Tetragonal Pd6AgAuZn4 from first principles

This crystal was derived from Pd3AgZn2 (P4/mmm) by replacing 50% of the Ag by Au in an ordered pattern.

Structure relaxed by r2SCAN in our DFT code. Relaxed separately: the hybrid HSE06 (our DFT code), PBEsol (our DFT code) and the machine-learned potential PET-OMat-S.

Computing times, on virtual CPUs of a shared Intel Xeon server
Method | k-points | One run
r2SCAN (our DFT code) | 8×8×8 | 3.1 min on 1 CPU
PBEsol (our DFT code) | 8×8×8 | 2 min on 1 CPU
MS-B86bl (VASP) | 8×8×8 | not given
r2SCAN+SOC (our DFT code) | 8×8×8 | 1.9 min on 4 CPUs
HISS (our DFT code) | 8×8×8 | 92 s on 16 CPUs
HSE06 (our DFT code) | 8×8×8 | 85 s on 16 CPUs
PET-OMat-S | n/a | under 1 s on 1 CPU
One run is the wall time to compute the 12-atom cell from scratch, at fixed geometry with those k-points, plus any analysis of its bands, orbitals and charges, which differs between methods.

HSE06 tends to make a metal's bands too wide and its moments too large, so a GGA is often nearer to measurement. The density of states is a broadened average over interpolated bands, and can be 20% or more from the value at the Fermi level itself.

The crystal is tetragonal (I4/mmm). Its primitive cell in POSCAR format:
Pd6AgAuZn4
1.0
-2.9372 2.9372 0
-2.9372 -2.9372 0
2.9372 0 10.1812
Zn Pd Au Ag
4 6 1 1
Direct
0.0798 0.5798 0.1595
0.58 0.08 0.1601
0.4202 0.9202 0.8405
0.92 0.42 0.8399
0 0 0
0.5 0.5 0
0.1547 0.1547 0.3093
0.6547 0.6547 0.3093
0.3453 0.3453 0.6907
0.8453 0.8453 0.6907
0.25 0.75 0.5
0.75 0.25 0.5

Property | r2SCAN | HSE06 | PBEsol | PET-OMat-S
Formation energy (eV/atom) | −0.475 | −0.582 | −0.447 | −0.448
Volume per atom (Å³) | 14.64 | 14.85 | 14.33 | 15.15
Bulk modulus (GPa) | 156 | n/a | 169 | 134
Density of states within 0.4 eV of E_F (states/eV per atom) | 0.23 | 0.19 | 0.24 | n/a
Shear modulus (GPa) | 53 | n/a | 57 | 40
Debye temperature from elasticity (K) | 294 | n/a | 305 | 258

It has no band gap in r2SCAN. It has none in HISS or HSE06 either.

At 0 K, PBEsol finds no imaginary vibration at the zone centre. Its r2SCAN energy of mixing from Pd3AgZn2 and Pd3AuZn2 in the P4/mmm structure is −6 meV/atom.